Relaxed structures from a DFT study of interstitial Ar in Si2ON2 (Cmc21)

They can include metastable forms and reference structures, such as a clean host or a free molecule. Learned potentials proposed many of the starting structures, and made any amorphous part.

A periodic cell (ArN64O32Si64, charge -2), relaxed in r2SCAN:
161
Lattice="-8.8846 0 9.712 8.8846 0 9.712 -8.8846 11.0019 0" pbc="T T T"
N -6.383 7.599 0.765
Si -2.892 1.936 2.427
Si -1.578 4.688 2.441
Si -6.01 7.445 2.437
Si -7.298 10.186 2.423
O -8.885 9.897 2.63
O -4.437 7.114 2.674
N -2.018 0.672 3.165
N 2.018 0.672 3.165
N -2.493 3.439 3.195
N -6.923 6.192 3.179
N -6.394 8.941 3.189
Si -1.579 0.81 4.83
Si 1.579 0.81 4.83
O 0 1.185 4.804
Si -6.011 3.594 4.858
Si -2.858 3.566 4.877
Si -7.304 6.34 4.853
Si -1.578 6.349 4.87
Si -11.698 9.116 4.886
Si -6.071 9.116 4.886
Si -2.907 9.096 4.867
O -8.884 6.582 5.032
O -4.435 3.907 5.098
O -4.476 9.424 5.106
N 2.508 2.05 5.611
N -6.403 2.09 5.614
N -2.507 2.05 5.612
N -6.922 4.834 5.617
N -1.933 4.828 5.621
N -6.399 7.579 5.605
N -2.526 7.582 5.621
N -10.754 10.331 5.608
N -7.016 10.331 5.608
O -8.885 8.783 6.885
Ar 0.004 2.213 7.195
Si -6.035 1.949 7.288
Si -2.87 1.865 7.305
Si 2.872 1.865 7.305
Si -7.314 4.692 7.284
Si -1.602 4.739 7.308
Si 1.604 4.739 7.309
Si -11.665 7.484 7.297
Si -6.105 7.484 7.298
Si -2.939 7.464 7.291
Si -10.031 10.028 7.252
Si -7.738 10.028 7.253
Si -1.577 10.188 7.289
O -4.47 1.659 7.519
O 4.472 1.657 7.518
O -8.885 4.349 7.501
O -4.513 7.193 7.532
O 0.001 4.735 7.602
N -6.961 0.704 8.04
N -2.482 3.441 8.029
N 2.486 3.441 8.029
N -2.512 8.961 8.043
N -2.059 0.605 8.078
N 2.062 0.604 8.079
N -6.408 3.449 8.051
N -10.821 6.181 8.053
N -6.947 6.18 8.053
N -2.062 6.216 8.065
N 2.064 6.216 8.066
N -11.254 8.951 8.059
N -6.516 8.951 8.059
Si -7.308 0.843 9.719
Si -1.582 0.806 9.677
Si 1.584 0.806 9.678
Si 7.309 0.843 9.719
Si -11.761 3.596 9.714
Si -6.007 3.596 9.714
Si -2.851 3.58 9.701
Si 2.853 3.58 9.702
Si -10.458 6.346 9.722
Si -7.31 6.346 9.722
Si -1.589 6.359 9.708
Si 1.589 6.359 9.709
Si -14.869 9.101 9.713
Si -11.707 9.11 9.683
Si -6.062 9.11 9.682
Si -2.9 9.101 9.713
O 0.001 1.132 9.943
O -4.43 3.909 9.944
O 4.432 3.909 9.947
O 0 6.685 9.898
O -13.296 9.411 9.936
O -4.473 9.411 9.935
O -8.884 1.16 9.973
O -8.884 6.643 9.987
N -6.378 2.086 10.467
N -2.462 2.088 10.475
N 2.463 2.089 10.475
N 6.38 2.086 10.467
N -10.841 4.834 10.482
N -6.927 4.833 10.483
N -1.943 4.842 10.462
N 1.943 4.841 10.463
N -11.374 7.589 10.478
N -6.395 7.589 10.478
N -2.501 7.599 10.476
N -15.808 10.335 10.459
N -10.818 10.328 10.507
N -6.951 10.328 10.507
N -1.961 10.335 10.459
Si -5.992 1.936 12.139
Si -2.839 1.943 12.134
Si 2.839 1.943 12.135
Si -1.574 4.694 12.135
Si 1.574 4.693 12.135
Si -11.751 7.446 12.143
Si -6.019 7.446 12.143
Si -2.875 7.446 12.149
Si -1.587 10.186 12.135
Si -7.306 4.687 12.153
Si -10.453 10.185 12.161
Si -7.317 10.185 12.161
O -4.415 1.64 12.373
O 4.416 1.64 12.374
O -8.884 4.375 12.39
O 0 4.373 12.372
O -4.448 7.114 12.386
O -8.885 9.851 12.444
N -1.933 0.699 12.91
N 1.934 0.699 12.911
N -6.39 3.439 12.907
N -2.486 3.451 12.901
N 2.486 3.451 12.901
N -10.832 6.199 12.909
N -6.937 6.199 12.909
N -1.961 6.192 12.89
N -11.391 8.95 12.915
N -6.378 8.95 12.915
N -2.491 8.941 12.901
Si -1.574 0.836 14.58
Si 1.575 0.836 14.58
Si -6.025 3.566 14.59
Si -2.873 3.594 14.57
Si -7.306 6.349 14.582
Si -1.58 6.34 14.564
Si -5.977 9.095 14.579
O 0.001 1.138 14.845
O -4.448 3.906 14.81
O -8.884 6.687 14.815
O -4.408 9.424 14.818
N -2.48 2.09 15.327
N -6.95 4.828 15.333
N -1.963 4.835 15.329
N -6.359 7.582 15.334
N -2.485 7.579 15.317
N -10.848 10.332 15.332
N -6.921 10.331 15.333
Si -2.849 1.949 16.999
Si -1.571 4.693 16.996
Si -5.945 7.464 17.004
Si -7.308 10.188 17.002
O -4.372 7.192 17.243
O -8.885 9.854 17.229
N -1.923 0.705 17.752
N -2.477 3.449 17.762
N -6.372 8.961 17.755

A periodic cell (ArN32O16Si32), relaxed in HSE06:
81
Lattice="8.8846 -5.5009 0 -8.8846 -5.5009 0 0 -5.5009 -9.712" pbc="T T T"
Si -7.289 -10.224 -9.696
Si -1.591 -10.183 -9.704
Si 1.596 -10.181 -9.704
Si 7.295 -10.224 -9.695
O -4.446 -12.665 -9.498
O 4.451 -12.665 -9.497
O 0.003 -9.961 -9.473
O 0.003 -15.67 -9.404
N -2.465 -14.432 -8.958
N 2.47 -14.431 -8.958
N -6.854 -11.689 -8.927
N 6.86 -11.69 -8.929
N -2.072 -11.633 -8.91
N 2.078 -11.632 -8.91
N -2.462 -8.922 -8.944
N 2.467 -8.92 -8.944
Si -1.592 -11.8 -7.272
Si 1.596 -11.799 -7.272
Si -6.028 -9.073 -7.288
Si -2.873 -9.072 -7.281
Si 2.878 -9.071 -7.281
Si 6.033 -9.074 -7.288
Si -1.576 -6.336 -7.282
Si 1.581 -6.335 -7.281
O 0.002 -12.081 -7.093
O -4.451 -9.382 -7.062
O 4.456 -9.383 -7.063
O 0.002 -6.668 -7.07
N -2.461 -13.077 -6.517
N 2.466 -13.075 -6.517
N -6.946 -10.317 -6.538
N -1.963 -10.306 -6.503
N 1.966 -10.305 -6.504
N 6.95 -10.318 -6.537
N -2.501 -7.57 -6.518
N 2.507 -7.569 -6.519
Si -6.039 -7.417 -4.851
Si -2.896 -7.417 -4.859
Si 2.902 -7.417 -4.86
Si 6.045 -7.418 -4.851
Si -1.575 -4.669 -4.867
Si 1.58 -4.668 -4.867
Si -1.57 -10.152 -4.842
Si 1.575 -10.151 -4.842
O 0.002 -9.827 -4.607
O -4.468 -7.112 -4.619
O 4.473 -7.113 -4.619
O 0.003 -4.385 -4.62
N -1.934 -11.667 -4.093
N 1.939 -11.666 -4.094
N -6.41 -8.919 -4.095
N -2.496 -8.915 -4.088
N 2.5 -8.913 -4.088
N 6.415 -8.92 -4.094
N -2.021 -6.149 -4.116
N 2.027 -6.149 -4.116
Si -1.591 -6.304 -2.471
Si 1.596 -6.302 -2.471
Si -2.866 -9.064 -2.419
Si 2.87 -9.063 -2.419
O 0.003 -6.566 -2.437
Si -7.314 -6.319 -2.425
Si 7.318 -6.32 -2.424
Si -2.862 -3.57 -2.429
Si 2.867 -3.568 -2.429
O 0.002 -12.142 -2.181
O -4.442 -9.375 -2.182
O 4.446 -9.375 -2.183
N -1.945 -10.313 -1.662
N 1.948 -10.312 -1.663
N -6.402 -7.567 -1.671
N 6.406 -7.569 -1.67
N -2.482 -7.55 -1.675
N 2.488 -7.548 -1.675
N -1.954 -4.819 -1.666
N 1.958 -4.817 -1.667
Ar 0.002 -7.672 -0.087
Si -2.878 -7.423 0
Si 2.883 -7.422 -0.001
Si -2.864 -1.941 -0.002
Si 2.869 -1.939 -0.003

A periodic cell (ArN32O16Si32, charge -1, net moment 1 μB), relaxed in HSE06:
81
Lattice="8.8846 -5.5009 0 -8.8846 -5.5009 0 0 -5.5009 -9.712" pbc="T T T"
O -0.045 -15.384 -9.498
O 4.428 -12.666 -9.511
O 0.016 -9.883 -9.498
N -2.544 -14.431 -8.956
N 2.396 -14.423 -9.008
O -4.456 -12.275 -8.965
N -6.963 -11.725 -9.013
N -1.951 -11.725 -9.014
N 1.96 -11.679 -8.977
N 6.894 -11.678 -8.978
N -2.426 -8.921 -9.006
N 2.514 -8.93 -8.958
Si -6.059 -9.067 -7.363
Si -2.857 -9.067 -7.362
Si -1.605 -11.841 -7.345
Si 1.553 -11.832 -7.316
O -4.458 -9.272 -7.321
Si 2.863 -9.083 -7.298
Si 5.992 -9.083 -7.297
Si -1.583 -6.331 -7.317
Si 1.576 -6.341 -7.344
O -0.023 -12.129 -7.078
O -0.007 -6.629 -7.08
O 4.427 -9.406 -7.01
N 2.449 -13.088 -6.551
N -6.935 -10.325 -6.572
N -1.979 -10.324 -6.571
N -2.479 -7.586 -6.552
N -2.493 -13.084 -6.533
N 1.95 -10.339 -6.548
N 6.905 -10.339 -6.547
N 2.464 -7.584 -6.532
Ar -4.458 -10.443 -5.012
Si -1.585 -10.191 -4.894
Si 1.56 -10.212 -4.883
Si 2.832 -7.487 -4.863
Si 6.023 -7.487 -4.864
Si -6.057 -7.447 -4.879
Si -2.858 -7.448 -4.879
Si -1.59 -4.71 -4.882
Si 1.555 -4.691 -4.895
O -0.013 -9.94 -4.679
O -4.457 -7.228 -4.671
O -0.016 -4.439 -4.679
O 4.428 -7.443 -4.569
N -1.993 -11.692 -4.122
N 1.967 -11.685 -4.108
N 2.394 -8.954 -4.095
N 6.461 -8.953 -4.093
N -6.542 -8.894 -4.085
N -2.373 -8.893 -4.083
N -1.998 -6.184 -4.109
N 1.963 -6.191 -4.12
Si 7.285 -6.321 -2.45
O -4.458 -9.425 -2.37
Si -2.88 -9.053 -2.44
Si 2.843 -9.095 -2.447
Si -7.316 -6.344 -2.434
Si -1.598 -6.343 -2.435
Si 1.569 -6.322 -2.449
Si -2.873 -3.594 -2.446
Si 2.849 -3.552 -2.442
O -0.021 -12.139 -2.235
O 4.427 -9.419 -2.245
O -0.009 -6.638 -2.236
N -1.992 -10.323 -1.682
N 1.922 -10.328 -1.692
N -6.365 -7.55 -1.678
N 2.486 -7.574 -1.706
N 6.369 -7.573 -1.707
N -2.549 -7.549 -1.679
N -1.951 -4.827 -1.69
N 1.962 -4.822 -1.683
Si -3.103 -7.431 -0.001
Si 2.844 -7.435 -0.034
Si -7.357 -4.719 -0.024
Si -1.557 -4.718 -0.023
Si 1.597 -4.657 -0.011
Si 7.258 -4.656 -0.01
Si -2.874 -1.934 -0.035
Si 3.074 -1.93 0

A periodic cell (ArN32O16Si32, charge -2), relaxed in HSE06:
81
Lattice="8.8846 -5.5009 0 -8.8846 -5.5009 0 0 -5.5009 -9.712" pbc="T T T"
Si -5.612 -12.895 -9.656
Si -3.304 -12.896 -9.653
O -0.017 -15.435 -9.505
O 4.428 -12.647 -9.546
O -0.012 -9.933 -9.506
N -2.574 -14.439 -9.01
N 2.404 -14.402 -9.013
N -6.793 -11.674 -8.991
N -2.119 -11.677 -8.991
N 1.961 -11.667 -8.998
N 6.895 -11.669 -8.999
N -2.435 -8.903 -9.013
N 2.543 -8.935 -9.009
O -4.453 -12.86 -8.29
Si -1.656 -11.834 -7.353
Si -6.065 -9.041 -7.364
Si -2.851 -9.043 -7.363
Si 1.626 -6.332 -7.353
Si 1.536 -11.796 -7.34
O -4.458 -9.222 -7.301
Si 2.929 -9.05 -7.344
Si 5.925 -9.051 -7.345
Si -1.565 -6.296 -7.34
O -0.052 -12.09 -7.166
O 0.023 -6.591 -7.167
O 4.427 -9.56 -6.925
N 2.41 -13.068 -6.559
N -6.916 -10.312 -6.569
N -2 -10.314 -6.568
N 1.938 -10.306 -6.58
N 6.917 -10.308 -6.581
N -2.44 -7.569 -6.559
N -2.448 -13.109 -6.512
N 2.42 -7.606 -6.513
Ar -4.458 -10.443 -4.998
Si -1.59 -10.187 -4.898
Si 1.563 -10.204 -4.912
Si 2.826 -7.493 -4.87
Si 6.029 -7.495 -4.87
Si -6.063 -7.436 -4.891
Si -2.851 -7.437 -4.891
Si -1.594 -4.704 -4.912
Si 1.559 -4.684 -4.898
O -0.015 -9.942 -4.693
O -4.457 -7.227 -4.718
O -0.015 -4.439 -4.692
O 4.428 -7.449 -4.588
N -1.998 -11.69 -4.13
N 1.972 -11.674 -4.117
N 2.388 -8.954 -4.095
N 6.465 -8.956 -4.095
N -6.531 -8.889 -4.096
N -2.383 -8.891 -4.095
N -2 -6.175 -4.118
N 1.968 -6.188 -4.13
Si 2.837 -9.092 -2.453
Si 1.558 -6.314 -2.464
Si 7.296 -6.316 -2.464
Si -2.869 -3.593 -2.453
Si -2.866 -9.029 -2.434
Si -7.294 -6.361 -2.429
Si -1.621 -6.362 -2.429
Si 2.836 -3.527 -2.435
O -0.013 -12.126 -2.258
O -4.458 -9.384 -2.313
O 4.426 -9.391 -2.253
O -0.017 -6.625 -2.257
N -1.98 -10.323 -1.702
N 1.937 -10.331 -1.696
N -6.403 -7.569 -1.66
N -2.512 -7.569 -1.66
N 2.472 -7.57 -1.717
N 6.383 -7.572 -1.718
N -1.969 -4.831 -1.696
N 1.95 -4.821 -1.703
Si 2.841 -7.417 -0.049
Si -7.315 -4.723 -0.027
Si -1.6 -4.724 -0.027
Si 1.588 -4.639 -0.029
Si 7.266 -4.641 -0.029
Si -2.87 -1.917 -0.05

A periodic cell (ArN32O16Si32, charge -3, net moment 1 μB), relaxed in HSE06:
81
Lattice="8.8846 -5.5009 0 -8.8846 -5.5009 0 0 -5.5009 -9.712" pbc="T T T"
O 4.427 -12.652 -9.567
O 0.016 -15.482 -9.51
O -0.045 -9.978 -9.512
N -2.522 -14.412 -9.011
N 2.409 -14.401 -9.011
N -6.747 -11.703 -8.968
N -2.163 -11.7 -8.967
N 1.963 -11.66 -8.998
N 6.888 -11.656 -9
N -2.438 -8.897 -9.011
N 2.491 -8.917 -9.008
O 4.425 -7.799 -7.94
Si -6.068 -9.031 -7.36
Si -2.846 -9.028 -7.36
Si 3.098 -8.953 -7.385
Si 5.753 -8.948 -7.388
Si -1.644 -11.844 -7.344
Si 1.554 -11.746 -7.33
O -4.457 -9.213 -7.309
Si 1.615 -6.346 -7.344
Si -1.585 -6.242 -7.332
O -0.035 -12.076 -7.17
O 0.004 -6.575 -7.175
O 4.427 -9.793 -6.806
N 2.418 -13.051 -6.564
N -6.927 -10.303 -6.573
N -1.986 -10.3 -6.572
N 1.943 -10.256 -6.603
N 6.913 -10.252 -6.605
N -2.449 -7.547 -6.565
N -2.41 -13.1 -6.474
N 2.377 -7.603 -6.472
Ar -4.457 -10.45 -5.043
Si -1.611 -4.673 -4.951
Si -1.574 -10.177 -4.903
Si 1.581 -10.177 -4.95
Si 2.817 -7.483 -4.858
Si 6.038 -7.481 -4.858
Si -6.063 -7.428 -4.899
Si -2.852 -7.426 -4.9
Si 1.545 -4.678 -4.904
O -0.002 -9.94 -4.682
O -4.457 -7.247 -4.703
O -0.026 -4.44 -4.684
O 4.427 -7.442 -4.579
N -1.993 -11.67 -4.113
N 1.986 -11.652 -4.134
N -6.543 -8.882 -4.105
N -2.371 -8.88 -4.105
N 2.382 -8.941 -4.079
N 6.474 -8.938 -4.079
N 1.964 -6.171 -4.112
N -2.018 -6.148 -4.136
Si -2.88 -9.051 -2.454
Si -7.263 -6.34 -2.452
Si -1.652 -6.337 -2.454
Si 1.531 -6.302 -2.455
Si 7.323 -6.3 -2.455
Si 2.85 -3.552 -2.454
O -4.457 -9.479 -2.417
Si 2.835 -9.076 -2.446
Si -2.864 -3.573 -2.446
O 0.019 -12.131 -2.259
O -0.051 -6.63 -2.262
O 4.428 -9.341 -2.244
N -1.947 -10.3 -1.699
N 1.961 -10.333 -1.687
N 2.446 -7.559 -1.709
N 6.407 -7.556 -1.71
N -6.321 -7.549 -1.716
N -2.595 -7.545 -1.719
N -1.99 -4.829 -1.687
N 1.919 -4.802 -1.699
Si -3.33 -7.446 -0.051
Si -5.583 -7.455 -0.047
Si 2.833 -7.411 -0.044
Si -7.274 -4.754 -0.009
Si -1.639 -4.75 -0.009
Si 1.568 -4.63 -0.011
Si 7.286 -4.626 -0.011
Si -2.865 -1.907 -0.045

A periodic cell (ArN32O16Si32, charge -4), relaxed in HSE06:
81
Lattice="8.8846 -5.5009 0 -8.8846 -5.5009 0 0 -5.5009 -9.712" pbc="T T T"
Si -1.641 -10.265 -9.71
Si 1.566 -10.122 -9.709
Si 7.288 -10.121 -9.708
O 4.427 -12.648 -9.563
O 0.016 -15.478 -9.527
O -0.046 -9.976 -9.525
N -2.456 -14.39 -8.97
N 2.399 -14.393 -9.011
N -6.77 -11.701 -8.965
N -2.145 -11.7 -8.963
N 1.962 -11.656 -8.986
N 6.893 -11.656 -8.985
N -2.429 -8.891 -9.009
N 2.43 -8.89 -8.972
O 4.431 -7.86 -7.947
Si -1.646 -11.839 -7.351
Si -6.075 -9.021 -7.36
Si -2.84 -9.021 -7.359
Si 3.106 -8.94 -7.382
Si 5.752 -8.941 -7.38
Si 1.617 -6.34 -7.353
Si 1.551 -11.739 -7.317
O -4.458 -9.171 -7.335
Si -1.58 -6.239 -7.317
O -0.034 -12.079 -7.145
O 0.004 -6.582 -7.146
O 4.428 -9.805 -6.783
N 2.417 -13.044 -6.557
N -6.936 -10.291 -6.573
N -1.98 -10.29 -6.57
N 1.937 -10.246 -6.595
N 6.92 -10.247 -6.594
N -2.448 -7.543 -6.556
N -2.421 -13.085 -6.459
N 2.395 -7.583 -6.461
Ar -4.457 -10.518 -5.18
Si -1.588 -10.164 -4.894
Si 1.574 -10.171 -4.946
Si -6.065 -7.432 -4.887
Si -2.851 -7.432 -4.886
Si -1.604 -4.67 -4.944
Si 1.557 -4.666 -4.897
Si 2.821 -7.476 -4.845
Si 6.036 -7.476 -4.844
O -0.01 -9.942 -4.676
O -4.458 -7.229 -4.701
O -0.02 -4.444 -4.675
O 4.428 -7.465 -4.533
N -2.005 -11.66 -4.102
N 1.98 -11.645 -4.137
N -6.54 -8.88 -4.101
N -2.376 -8.879 -4.098
N 2.369 -8.933 -4.071
N 6.487 -8.933 -4.068
N 1.976 -6.16 -4.102
N -2.012 -6.144 -4.136
O -4.459 -9.61 -2.673
Si -7.275 -6.326 -2.458
Si -1.641 -6.327 -2.457
Si -2.94 -9.061 -2.422
Si 2.832 -9.071 -2.44
Si 1.545 -6.285 -2.446
Si 7.308 -6.283 -2.445
Si -2.861 -3.57 -2.438
Si 2.907 -3.562 -2.426
O 0.007 -12.109 -2.26
O -0.038 -6.614 -2.264
O 4.428 -9.335 -2.245
N -6.334 -7.545 -1.756
N -2.583 -7.543 -1.753
N -1.971 -10.299 -1.677
N 1.961 -10.325 -1.685
N 2.45 -7.552 -1.703
N 6.405 -7.552 -1.702
N -1.989 -4.824 -1.683
N 1.935 -4.798 -1.679
Si -5.545 -7.542 -0.131
Si -3.37 -7.539 -0.123
Si 2.831 -7.404 -0.036
Si -7.274 -4.766 0.001
Si -2.861 -1.903 -0.035

A periodic cell (ArN32O16Si32), relaxed in DD-RSH-CAM:
81
Lattice="8.8846 -5.5009 0 -8.8846 -5.5009 0 0 -5.5009 -9.712" pbc="T T T"
Si -2.878 -12.934 -9.709
Si 2.884 -12.933 -9.709
Si -7.289 -10.228 -9.694
Si -1.591 -10.191 -9.7
Si 1.595 -10.19 -9.7
Si 7.294 -10.229 -9.694
Si 2.861 -7.45 -9.71
Si -2.855 -7.45 -9.71
O 0.002 -15.688 -9.459
O -4.45 -12.734 -9.531
O 4.456 -12.734 -9.53
O 0.002 -10.016 -9.507
N -2.44 -14.43 -8.946
N 2.445 -14.429 -8.947
N -6.834 -11.684 -8.917
N 6.84 -11.684 -8.916
N -2.093 -11.633 -8.904
N 2.098 -11.633 -8.904
N -2.424 -8.915 -8.925
N 2.429 -8.915 -8.926
Si -1.592 -11.796 -7.272
Si 1.597 -11.795 -7.272
Si -6.029 -9.064 -7.286
Si -2.868 -9.062 -7.274
Si 2.872 -9.061 -7.274
Si 6.033 -9.064 -7.285
Si -1.578 -6.322 -7.276
Si 1.584 -6.322 -7.277
O 0.002 -12.019 -7.122
O -4.449 -9.312 -7.095
O 4.453 -9.312 -7.095
O 0.003 -6.595 -7.104
N -2.431 -13.081 -6.507
N 2.435 -13.08 -6.507
N -6.904 -10.324 -6.519
N -1.997 -10.317 -6.493
N 2.001 -10.317 -6.494
N 6.908 -10.324 -6.519
N -2.459 -7.577 -6.504
N 2.464 -7.576 -6.503
Si -6.038 -7.428 -4.851
Si -2.884 -7.428 -4.853
Si 2.89 -7.428 -4.852
Si 6.043 -7.429 -4.851
Si -1.578 -4.677 -4.86
Si 1.583 -4.676 -4.859
Si -1.575 -10.167 -4.841
Si 1.58 -10.167 -4.841
O -4.461 -7.186 -4.661
O 4.467 -7.187 -4.66
O 0.003 -4.453 -4.66
O 0.002 -9.905 -4.648
N -1.978 -11.662 -4.08
N 1.983 -11.662 -4.08
N -6.444 -8.911 -4.079
N -2.456 -8.91 -4.075
N 2.461 -8.91 -4.075
N 6.45 -8.912 -4.079
N -2.041 -6.147 -4.1
N 2.047 -6.147 -4.1
Si -1.591 -6.294 -2.46
Si 1.597 -6.294 -2.46
Si -2.864 -9.053 -2.417
Si 2.869 -9.053 -2.417
O 0.003 -6.504 -2.422
Si -7.308 -6.308 -2.423
Si 7.313 -6.309 -2.422
Si -2.858 -3.56 -2.424
Si 2.862 -3.559 -2.424
O 0.002 -12.068 -2.226
O -4.443 -9.311 -2.223
O 4.447 -9.311 -2.223
N -6.44 -7.574 -1.656
N -2.458 -7.552 -1.664
N 2.464 -7.551 -1.664
N 6.444 -7.575 -1.656
N -1.986 -4.823 -1.651
N 1.99 -4.822 -1.651
N -1.982 -10.319 -1.65
N 1.986 -10.318 -1.65
Ar 0.003 -7.661 -0.086

A periodic cell (ArN32O16Si32, charge -1, net moment 1 μB), relaxed in DD-RSH-CAM:
81
Lattice="8.8846 -5.5009 0 -8.8846 -5.5009 0 0 -5.5009 -9.712" pbc="T T T"
O 4.427 -12.731 -9.55
O -0.04 -15.45 -9.54
O 0.01 -9.948 -9.54
N 2.38 -14.425 -8.987
O -4.457 -12.333 -9.043
N -6.938 -11.72 -8.995
N -1.976 -11.719 -8.995
N 1.993 -11.678 -8.962
N 6.862 -11.677 -8.96
N -2.409 -8.924 -8.988
N -2.486 -14.425 -8.939
N 2.458 -8.924 -8.939
Si -1.598 -11.83 -7.336
Si 1.563 -11.824 -7.308
O -4.457 -9.234 -7.303
Si -6.056 -9.064 -7.348
Si -2.859 -9.063 -7.349
Si 2.856 -9.071 -7.295
Si 5.999 -9.07 -7.296
Si -1.594 -6.323 -7.307
Si 1.567 -6.329 -7.337
O -0.015 -12.07 -7.109
O 4.428 -9.334 -7.058
O -0.016 -6.57 -7.109
N -6.917 -10.327 -6.557
N -1.998 -10.326 -6.557
N -2.463 -13.084 -6.522
N 2.425 -13.093 -6.536
N 1.989 -10.345 -6.531
N 6.866 -10.344 -6.531
N -2.456 -7.593 -6.534
N 2.432 -7.583 -6.523
Ar -4.457 -10.439 -5.014
Si -1.578 -10.199 -4.888
Si 1.572 -10.217 -4.877
Si -6.055 -7.458 -4.872
Si -2.86 -7.457 -4.871
Si 2.832 -7.488 -4.864
Si 6.024 -7.487 -4.862
Si -1.601 -4.716 -4.878
Si 1.549 -4.698 -4.888
O -0.004 -10.002 -4.708
O -4.457 -7.283 -4.7
O -0.025 -4.501 -4.708
O 4.428 -7.447 -4.624
N -2.017 -11.687 -4.11
N 2.005 -11.68 -4.095
N -6.561 -8.897 -4.078
N -2.354 -8.897 -4.077
N 2.379 -8.944 -4.083
N 6.477 -8.945 -4.084
N -2.034 -6.177 -4.094
N 1.987 -6.187 -4.112
O -4.458 -9.376 -2.435
Si 2.841 -9.082 -2.441
Si -2.884 -9.049 -2.439
Si -7.313 -6.332 -2.434
Si -1.601 -6.331 -2.433
Si 1.571 -6.311 -2.449
Si 7.284 -6.311 -2.447
Si -2.871 -3.58 -2.442
Si 2.852 -3.55 -2.44
O -0.02 -12.068 -2.267
O 4.427 -9.346 -2.275
O -0.01 -6.568 -2.268
N -2.024 -10.328 -1.67
N 1.962 -10.335 -1.676
N -6.402 -7.559 -1.671
N -2.513 -7.558 -1.671
N 2.445 -7.579 -1.689
N 6.409 -7.58 -1.688
N -1.992 -4.833 -1.677
N 1.992 -4.828 -1.669
Si -3.069 -7.457 -0.004
Si 2.842 -7.448 -0.027
Si -7.347 -4.727 -0.018
Si -1.568 -4.727 -0.018
Si 1.594 -4.672 -0.007
Si 7.261 -4.673 -0.008
Si 3.04 -1.955 -0.004
Si -2.872 -1.946 -0.026

A periodic cell (ArN32O16Si32, charge -2), relaxed in DD-RSH-CAM:
81
Lattice="8.8846 -5.5009 0 -8.8846 -5.5009 0 0 -5.5009 -9.712" pbc="T T T"
Si -5.621 -12.896 -9.65
Si -3.293 -12.895 -9.649
O 4.428 -12.707 -9.582
O -0.024 -15.472 -9.543
O -0.004 -9.972 -9.544
N -2.557 -14.436 -8.995
N 2.387 -14.404 -8.999
N -6.803 -11.672 -8.982
N -2.111 -11.67 -8.982
N 1.986 -11.666 -8.984
N 6.869 -11.665 -8.984
N -2.416 -8.903 -8.998
N 2.527 -8.934 -8.995
O -4.455 -12.836 -8.337
Si -6.06 -9.042 -7.356
Si -2.854 -9.041 -7.356
Si -1.65 -11.829 -7.348
Si 1.536 -11.797 -7.334
O -4.457 -9.198 -7.293
Si 2.912 -9.052 -7.334
Si 5.94 -9.05 -7.335
Si -1.567 -6.296 -7.334
Si 1.619 -6.329 -7.349
O -0.05 -12.057 -7.18
O 0.019 -6.556 -7.18
O 4.427 -9.506 -6.953
N -6.9 -10.318 -6.56
N -2.015 -10.316 -6.56
N 1.952 -10.317 -6.566
N 6.902 -10.316 -6.566
N -2.437 -13.107 -6.51
N 2.396 -13.075 -6.55
N -2.426 -7.573 -6.55
N 2.407 -7.606 -6.51
Ar -4.457 -10.429 -4.984
Si -1.585 -10.197 -4.895
Si 1.567 -10.215 -4.903
Si 2.83 -7.499 -4.87
Si 6.024 -7.499 -4.87
Si -6.059 -7.449 -4.888
Si -2.855 -7.448 -4.887
Si -1.597 -4.713 -4.904
Si 1.555 -4.696 -4.896
O -0.011 -9.995 -4.711
O -4.457 -7.276 -4.739
O -0.019 -4.493 -4.712
O 4.427 -7.451 -4.629
N -2.019 -11.691 -4.123
N 2 -11.676 -4.108
N 2.378 -8.953 -4.09
N 6.477 -8.953 -4.09
N -6.55 -8.895 -4.092
N -2.365 -8.895 -4.092
N -2.03 -6.174 -4.108
N 1.988 -6.19 -4.123
Si 1.559 -6.309 -2.463
Si 7.295 -6.308 -2.463
Si 2.838 -9.085 -2.449
Si -2.866 -9.023 -2.435
Si -7.293 -6.353 -2.427
Si -1.622 -6.353 -2.427
Si -2.867 -3.583 -2.45
Si 2.835 -3.522 -2.435
O -0.012 -12.062 -2.288
O -4.458 -9.327 -2.341
O 4.428 -9.327 -2.283
O -0.019 -6.561 -2.288
N -2.014 -10.329 -1.695
N 1.968 -10.336 -1.686
N -6.438 -7.579 -1.655
N -2.478 -7.578 -1.655
N 2.436 -7.579 -1.704
N 6.418 -7.578 -1.704
N -1.998 -4.834 -1.686
N 1.984 -4.829 -1.695
Si 2.838 -7.428 -0.045
Si -7.319 -4.727 -0.026
Si -1.595 -4.726 -0.026
Si 1.596 -4.649 -0.029
Si 7.26 -4.649 -0.029
Si -2.868 -1.927 -0.045
